Relaxed structures: PtIn2

The amount of Si in PtIn2 was varied, by putting it in place of one Pt atom in cells of 48, 24 and 12 atoms. In each cell the atoms and the lattice relaxed.

PtIn2 (Fm-3m), relaxed in rVV10 (Quantum ESPRESSO):
{"group": "Fm-3m", "cell": {"a": 6.508}, "sites": [["In", "8c", 0.25, 0.25, 0.25], ["Pt", "4a", 0, 0, 0]]}

Si substituting for Pt in PtIn2 (Fm-3m), 6.25% Si, relaxed in r2SCAN (our DFT code):
{"group": "Im-3m", "cell": {"a": 12.824}, "sites": [["In", "16f", 0.128, 0.128, 0.128], ["In", "48k", 0.1239, 0.3751, 0.3751], ["Pt", "6b", 0, 0, 0.5], ["Pt", "24h", 0, 0.2498, 0.2498], ["Si", "2a", 0, 0, 0]]}

Si substituting for Pt in PtIn2 (Fm-3m), 6.25% Si, relaxed in PBEsol (our DFT code):
{"group": "Im-3m", "cell": {"a": 12.759}, "sites": [["In", "16f", 0.1276, 0.1276, 0.1276], ["In", "48k", 0.124, 0.375, 0.375], ["Pt", "6b", 0, 0, 0.5], ["Pt", "24h", 0, 0.2497, 0.2497], ["Si", "2a", 0, 0, 0]]}

Si substituting for Pt in PtIn2 (Fm-3m), 12.5% Si, relaxed in r2SCAN (our DFT code):
{"group": "Fm-3m", "cell": {"a": 12.841}, "sites": [["In", "32f", 0.124, 0.124, 0.376], ["In", "32f", 0.128, 0.128, 0.128], ["Pt", "4b", 0, 0, 0.5], ["Pt", "24d", 0, 0.25, 0.25], ["Si", "4a", 0, 0, 0]]}

Si substituting for Pt in PtIn2 (Fm-3m), 12.5% Si, relaxed in PBEsol (our DFT code):
{"group": "Fm-3m", "cell": {"a": 12.777}, "sites": [["In", "32f", 0.1241, 0.1241, 0.3759], ["In", "32f", 0.1278, 0.1278, 0.1278], ["Pt", "4b", 0, 0, 0.5], ["Pt", "24d", 0, 0.25, 0.25], ["Si", "4a", 0, 0, 0]]}

Si substituting for Pt in PtIn2 (Fm-3m), 25% Si, relaxed in r2SCAN (our DFT code):
{"group": "Pm-3m", "cell": {"a": 6.441}, "sites": [["In", "8g", 0.2541, 0.2541, 0.2541], ["Pt", "3c", 0, 0.5, 0.5], ["Si", "1a", 0, 0, 0]]}

Si substituting for Pt in PtIn2 (Fm-3m), 25% Si, relaxed in PBEsol (our DFT code):
{"group": "Pm-3m", "cell": {"a": 6.408}, "sites": [["In", "8g", 0.2538, 0.2538, 0.2538], ["Pt", "3c", 0, 0.5, 0.5], ["Si", "1a", 0, 0, 0]]}

Si substituting for Pt in PtIn2 (Fm-3m), 25% Si, relaxed in rVV10 (Quantum ESPRESSO):
{"group": "Pm-3m", "cell": {"a": 6.545}, "sites": [["In", "8g", 0.2532, 0.2532, 0.2532], ["Pt", "3c", 0, 0.5, 0.5], ["Si", "1a", 0, 0, 0]]}

Si substituting for Pt in PtIn2 (Fm-3m), 25% Si, relaxed in rSCAN (VASP):
{"group": "Pm-3m", "cell": {"a": 6.446}, "sites": [["In", "8g", 0.2538, 0.2538, 0.2538], ["Pt", "3c", 0, 0.5, 0.5], ["Si", "1a", 0, 0, 0]]}

Si substituting for Pt in PtIn2 (Fm-3m), 25% Si, relaxed in HSE06 (our DFT code):
{"group": "Pm-3m", "cell": {"a": 6.44}, "sites": [["In", "8g", 0.2541, 0.2541, 0.2541], ["Pt", "3c", 0, 0.5, 0.5], ["Si", "1a", 0, 0, 0]]}

Si substituting for Pt in PtIn2 (Fm-3m), 25% Si, relaxed in rev-vdW-DF2 (CP2K):
{"group": "Pm-3m", "cell": {"a": 6.508}, "sites": [["In", "8g", 0.2538, 0.2538, 0.2538], ["Pt", "3c", 0, 0.5, 0.5], ["Si", "1a", 0, 0, 0]]}
